Relaxed structures: TaNb2Co9

Films of TaNb2Co9 with (0001) faces were cut to different thicknesses. Each has the bulk's composition, and bare surfaces. Indices refer to the conventional cell of the ordered crystal (R-3m). The in-plane lattice was held at the bulk's, and all atoms relaxed.

TaNb2Co9 (R-3m), relaxed in r2SCAN:
{"group": "R-3m", "cell": {"a": 5.109, "c": 18.579}, "sites": [["Co", "9e", 0, 0.5, 0], ["Co", "18h", 0.0192, 0.5096, 0.2233], ["Nb", "6c", 0, 0, 0.2185], ["Ta", "3a", 0, 0, 0]]}

The (0001) surface of TaNb2Co9 (R-3m), 6.2 Å film, spin-polarized, relaxed in PBEsol:
12
Lattice="5.0924 0 0 -2.5462 4.4101 0 0 0 17.25" pbc="T T F"
Nb 0 0 6.594
Co 2.546 0.024 6.6
Co 1.294 2.193 6.6
Co 3.799 2.193 6.6
Co 1.273 0.735 8.625
Co 3.819 0.735 8.625
Ta 0 2.94 8.625
Co 2.546 2.94 8.625
Co 0 1.446 10.65
Co -1.294 3.687 10.65
Co 1.294 3.687 10.65
Nb 2.546 1.47 10.656

The (0001) surface of TaNb2Co9 (R-3m), 6.2 Å film, spin-polarized, relaxed in r2SCAN (doubtful):
12
Lattice="5.1095 0 0 -2.5547 4.4249 0 0 0 17.25" pbc="T T F"
Nb 0 0 6.513
Co 2.555 0.042 6.564
Co 1.314 2.191 6.564
Co 3.796 2.191 6.564
Co 1.277 0.737 8.625
Co 3.832 0.737 8.625
Ta 0 2.95 8.625
Co 2.555 2.95 8.625
Co 0 1.433 10.686
Nb 2.555 1.475 10.737
Co -1.314 3.708 10.686
Co 1.314 3.708 10.686

The (0001) surface of TaNb2Co9 (R-3m), 12.3 Å film, spin-polarized, relaxed in PBEsol:
24
Lattice="5.0924 0 0 -2.5462 4.4101 0 0 0 23.4168" pbc="T T F"
Nb 0 0 6.574
Co 2.546 0.018 6.588
Co 1.289 2.196 6.588
Co 3.803 2.196 6.588
Co 1.264 0.73 8.579
Co 3.828 0.73 8.579
Co 2.546 2.95 8.579
Ta 0 2.94 8.655
Co 0 1.395 10.662
Co -1.338 3.713 10.662
Co 1.338 3.713 10.662
Nb 2.546 1.47 10.763
Nb 0 2.94 12.654
Co 1.208 0.697 12.754
Co 3.885 0.697 12.754
Co 2.546 3.015 12.754
Co 0 1.46 14.838
Ta 2.546 1.47 14.762
Co -1.282 3.68 14.838
Co 1.282 3.68 14.838
Nb 0 0 16.843
Co -1.257 2.214 16.828
Co 1.257 2.214 16.828
Co 0 4.392 16.828

The (0001) surface of TaNb2Co9 (R-3m), 12.3 Å film, spin-polarized, relaxed in r2SCAN:
24
Lattice="5.1095 0 0 -2.5547 4.4249 0 0 0 23.4168" pbc="T T F"
Nb 0 0 6.508
Co 2.555 0.029 6.53
Co 1.303 2.198 6.53
Co 3.807 2.198 6.53
Co 1.273 0.735 8.543
Co 3.836 0.735 8.543
Co 2.555 2.955 8.543
Ta 0 2.95 8.648
Co 0 1.399 10.659
Nb 2.555 1.475 10.746
Co -1.343 3.725 10.659
Co 1.343 3.725 10.659
Nb 0 2.95 12.671
Co 1.212 0.7 12.758
Co 3.898 0.7 12.758
Co 2.555 3.026 12.758
Ta 2.555 1.475 14.768
Co 0 1.47 14.874
Co -1.281 3.69 14.874
Co 1.281 3.69 14.874
Nb 0 0 16.908
Co -1.252 2.227 16.887
Co 1.252 2.227 16.887
Co 0 4.396 16.887

The (0001) surface of TaNb2Co9 (R-3m), 18.5 Å film, spin-polarized, relaxed in PBEsol:
36
Lattice="5.0924 0 0 -2.5462 4.4101 0 0 0 29.5835" pbc="T T F"
Nb 0 0 6.584
Co 2.546 0.018 6.594
Co 1.289 2.196 6.594
Co 3.803 2.196 6.594
Co 1.267 0.732 8.584
Co 3.825 0.732 8.584
Co 2.546 2.947 8.584
Ta 0 2.94 8.66
Co 0 1.387 10.662
Co -1.345 3.716 10.662
Co 1.345 3.716 10.662
Nb 2.546 1.47 10.767
Nb 0 2.94 12.67
Co 1.202 0.694 12.753
Co 3.89 0.694 12.753
Co 2.546 3.022 12.753
Co 0 1.47 14.792
Ta 2.546 1.47 14.792
Co -1.273 3.675 14.792
Co 1.273 3.675 14.792
Co -1.202 2.246 16.83
Co 1.202 2.246 16.83
Co 0 4.328 16.83
Nb 0 0 16.914
Nb 2.546 1.47 18.817
Co 0 1.553 18.921
Co -1.202 3.634 18.921
Co 1.202 3.634 18.921
Ta 0 0 20.923
Co -1.267 2.208 21
Co 1.267 2.208 21
Co 0 4.403 21
Co 1.289 0.744 22.99
Co 3.803 0.744 22.99
Nb 0 2.94 23
Co 2.546 2.922 22.99

The (0001) surface of TaNb2Co9 (R-3m), 18.5 Å film, spin-polarized, relaxed in r2SCAN (doubtful):
36
Lattice="5.1095 0 0 -2.5547 4.4249 0 0 0 29.5835" pbc="T T F"
Nb 0 0 6.472
Co 2.555 0.026 6.49
Co 1.3 2.199 6.49
Co 3.81 2.199 6.49
Co 1.278 0.738 8.499
Co 3.831 0.738 8.499
Co 2.555 2.949 8.499
Ta 0 2.95 8.623
Co 0 1.399 10.612
Co -1.343 3.725 10.612
Co 1.343 3.725 10.612
Nb 2.555 1.475 10.723
Co 1.215 0.702 12.713
Co 3.894 0.702 12.713
Nb 0 2.95 12.66
Co 2.555 3.022 12.713
Co 0 1.475 14.792
Ta 2.555 1.475 14.792
Co -1.277 3.687 14.792
Co 1.277 3.687 14.792
Nb 0 0 16.924
Co -1.215 2.248 16.871
Co 1.215 2.248 16.871
Co 0 4.353 16.871
Nb 2.555 1.475 18.861
Co 0 1.551 18.972
Co -1.212 3.65 18.972
Co 1.212 3.65 18.972
Ta 0 0 20.961
Co 2.555 0.001 21.084
Co 1.278 2.212 21.084
Co 3.831 2.212 21.084
Co 1.3 0.751 23.093
Co 3.81 0.751 23.093
Nb 0 2.95 23.111
Co 2.555 2.924 23.093
